Relaxed structures: MgCuSb

Biaxial strain was applied to MgCuSb in the (001) plane. Positive strain is tensile. The atoms and the rest of the lattice relaxed, so that the only stress is the imposed one.

MgCuSb (F-43m), -1.5% biaxial strain in the (001) plane, relaxed in PBEsol (VASP):
{"group": "I-4m2", "cell": {"a": 4.295, "c": 6.25}, "sites": [["Cu", "2d", 0, 0.5, 0.75], ["Mg", "2b", 0, 0, 0.5], ["Sb", "2a", 0, 0, 0]]}

MgCuSb (F-43m), -0.75% biaxial strain in the (001) plane, relaxed in PBEsol (VASP):
{"group": "I-4m2", "cell": {"a": 4.328, "c": 6.207}, "sites": [["Cu", "2d", 0, 0.5, 0.75], ["Mg", "2b", 0, 0, 0.5], ["Sb", "2a", 0, 0, 0]]}

MgCuSb (F-43m), +0.75% biaxial strain in the (001) plane, relaxed in PBEsol (VASP):
{"group": "I-4m2", "cell": {"a": 4.393, "c": 6.128}, "sites": [["Cu", "2c", 0, 0.5, 0.25], ["Mg", "2b", 0, 0, 0.5], ["Sb", "2a", 0, 0, 0]]}

MgCuSb (F-43m), +1.5% biaxial strain in the (001) plane, relaxed in PBEsol (VASP):
{"group": "I-4m2", "cell": {"a": 4.426, "c": 6.09}, "sites": [["Cu", "2d", 0, 0.5, 0.75], ["Mg", "2b", 0, 0, 0.5], ["Sb", "2a", 0, 0, 0]]}

MgCuSb (F-43m), +1.5% biaxial strain in the (001) plane, other dimensions held, relaxed in PBEsol (VASP):
{"group": "I-4m2", "cell": {"a": 4.426, "c": 6.166}, "sites": [["Cu", "2d", 0, 0.5, 0.75], ["Mg", "2b", 0, 0, 0.5], ["Sb", "2a", 0, 0, 0]]}
